Relaxed structures: Ba2Sc2O5

In Ba2Sc2O5, one Ba atom in 8 (8-fold site) was replaced by Sr, Y or Pb. All runs used one cell of 36 atoms, in which the atoms and the lattice relaxed.

Ba2Sc2O5 (P4/mmm), relaxed in N12 (VASP):
{"group": "P4/mmm", "cell": {"a": 4.107, "c": 8.16}, "sites": [["Ba", "1a", 0, 0, 0], ["Ba", "1b", 0, 0, 0.5], ["O", "1c", 0.5, 0.5, 0], ["O", "4i", 0, 0.5, 0.2798], ["Sc", "2h", 0.5, 0.5, 0.2391]]}

Sr substituting for Ba (8-fold site) in Ba2Sc2O5 (P4/mmm), 1 in 8, relaxed in r2SCAN (VASP):
{"group": "I4/mmm", "cell": {"a": 8.288, "c": 16.296}, "sites": [["Ba", "2b", 0, 0, 0.5], ["Ba", "4c", 0, 0.5, 0], ["Ba", "4d", 0, 0.5, 0.25], ["Ba", "4e", 0, 0, 0.2528], ["O", "8f", 0.25, 0.25, 0.25], ["O", "16n", 0, 0.246, 0.1063], ["O", "16n", 0, 0.2509, 0.3893], ["Sc", "16m", 0.2482, 0.2482, 0.1288], ["Sr", "2a", 0, 0, 0]]}

Sr substituting for Ba (8-fold site) in Ba2Sc2O5 (P4/mmm), 1 in 8, relaxed in PBEsol (Quantum ESPRESSO):
{"group": "I4/mmm", "cell": {"a": 8.227, "c": 16.174}, "sites": [["Ba", "2b", 0, 0, 0.5], ["Ba", "4c", 0, 0.5, 0], ["Ba", "4d", 0, 0.5, 0.25], ["Ba", "4e", 0, 0, 0.253], ["O", "8f", 0.25, 0.25, 0.25], ["O", "16n", 0, 0.2455, 0.1061], ["O", "16n", 0, 0.251, 0.3891], ["Sc", "16m", 0.248, 0.248, 0.1289], ["Sr", "2a", 0, 0, 0]]}

Sr substituting for Ba (8-fold site) in Ba2Sc2O5 (P4/mmm), 1 in 8, relaxed in N12 (VASP):
{"group": "I4/mmm", "cell": {"a": 8.198, "c": 16.166}, "sites": [["Ba", "2b", 0, 0, 0.5], ["Ba", "4c", 0, 0.5, 0], ["Ba", "4d", 0, 0.5, 0.25], ["Ba", "4e", 0, 0, 0.2544], ["O", "8f", 0.25, 0.25, 0.25], ["O", "16n", 0, 0.2462, 0.106], ["O", "16n", 0, 0.2507, 0.3892], ["Sc", "16m", 0.2478, 0.2478, 0.129], ["Sr", "2a", 0, 0, 0]]}

Y substituting for Ba (8-fold site) in Ba2Sc2O5 (P4/mmm), 1 in 8, spin-polarized, relaxed in r2SCAN (VASP):
{"group": "I4/mmm", "cell": {"a": 8.252, "c": 16.121}, "sites": [["Ba", "2b", 0, 0, 0.5], ["Ba", "4c", 0, 0.5, 0], ["Ba", "4d", 0, 0.5, 0.25], ["Ba", "4e", 0, 0, 0.2572], ["O", "8f", 0.25, 0.25, 0.25], ["O", "16n", 0, 0.2349, 0.0976], ["O", "16n", 0, 0.2543, 0.3861], ["Sc", "16m", 0.2467, 0.2467, 0.1262], ["Y", "2a", 0, 0, 0]]}

Y substituting for Ba (8-fold site) in Ba2Sc2O5 (P4/mmm), 1 in 8, spin-polarized, relaxed in PBEsol (Quantum ESPRESSO):
{"group": "I4/mmm", "cell": {"a": 8.189, "c": 16.01}, "sites": [["Ba", "2b", 0, 0, 0.5], ["Ba", "4c", 0, 0.5, 0], ["Ba", "4d", 0, 0.5, 0.25], ["Ba", "4e", 0, 0, 0.2576], ["O", "8f", 0.25, 0.25, 0.25], ["O", "16n", 0, 0.2347, 0.0975], ["O", "16n", 0, 0.2544, 0.3858], ["Sc", "16m", 0.2465, 0.2465, 0.1264], ["Y", "2a", 0, 0, 0]]}

Y substituting for Ba (8-fold site) in Ba2Sc2O5 (P4/mmm), 1 in 8, spin-polarized, relaxed in N12 (VASP):
{"group": "I4/mmm", "cell": {"a": 8.165, "c": 15.967}, "sites": [["Ba", "2b", 0, 0, 0.5], ["Ba", "4c", 0, 0.5, 0], ["Ba", "4d", 0, 0.5, 0.25], ["Ba", "4e", 0, 0, 0.2584], ["O", "8f", 0.25, 0.25, 0.25], ["O", "16n", 0, 0.235, 0.0976], ["O", "16n", 0, 0.2542, 0.386], ["Sc", "16m", 0.2464, 0.2464, 0.1264], ["Y", "2a", 0, 0, 0]]}

Pb substituting for Ba (8-fold site) in Ba2Sc2O5 (P4/mmm), 1 in 8, relaxed in r2SCAN (VASP):
{"group": "I4mm", "cell": {"a": 8.291, "c": 16.528}, "sites": [["Ba", "2a", 0, 0, 0.488], ["Ba", "2a", 0, 0, 0.7479], ["Ba", "2a", 0, 0, 0.9906], ["Ba", "4b", 0, 0.5, 0.2513], ["Ba", "4b", 0, 0.5, 0.4946], ["O", "8c", 0.2385, 0.2385, 0.0003], ["O", "8d", 0, 0.2437, 0.1473], ["O", "8d", 0, 0.2486, 0.8558], ["O", "8d", 0, 0.254, 0.6371], ["O", "8d", 0, 0.2558, 0.373], ["Pb", "2a", 0, 0, 0.2273], ["Sc", "8c", 0.2492, 0.2492, 0.6191], ["Sc", "8c", 0.2495, 0.2495, 0.3803]]}

Pb substituting for Ba (8-fold site) in Ba2Sc2O5 (P4/mmm), 1 in 8, relaxed in PBEsol (Quantum ESPRESSO):
{"group": "I4mm", "cell": {"a": 8.232, "c": 16.389}, "sites": [["Ba", "2a", 0, 0, 0.4881], ["Ba", "2a", 0, 0, 0.7479], ["Ba", "2a", 0, 0, 0.9909], ["Ba", "4b", 0, 0.5, 0.2512], ["Ba", "4b", 0, 0.5, 0.4945], ["O", "8c", 0.2396, 0.2396, 0.0003], ["O", "8d", 0, 0.2441, 0.1469], ["O", "8d", 0, 0.2486, 0.8565], ["O", "8d", 0, 0.2538, 0.6376], ["O", "8d", 0, 0.2552, 0.372], ["Pb", "2a", 0, 0, 0.2282], ["Sc", "8c", 0.2492, 0.2492, 0.6191], ["Sc", "8c", 0.2495, 0.2495, 0.3802]]}

Pb substituting for Ba (8-fold site) in Ba2Sc2O5 (P4/mmm), 1 in 8, relaxed in N12 (VASP):
{"group": "I4mm", "cell": {"a": 8.202, "c": 16.405}, "sites": [["Ba", "2a", 0, 0, 0.4869], ["Ba", "2a", 0, 0, 0.7481], ["Ba", "2a", 0, 0, 0.9917], ["Ba", "4b", 0, 0.5, 0.2509], ["Ba", "4b", 0, 0.5, 0.4941], ["O", "8c", 0.2386, 0.2386, 0.0003], ["O", "8d", 0, 0.2446, 0.1469], ["O", "8d", 0, 0.2488, 0.8559], ["O", "8d", 0, 0.2536, 0.6376], ["O", "8d", 0, 0.2556, 0.3731], ["Pb", "2a", 0, 0, 0.2276], ["Sc", "8c", 0.2488, 0.2488, 0.6187], ["Sc", "8c", 0.2499, 0.2499, 0.3807]]}
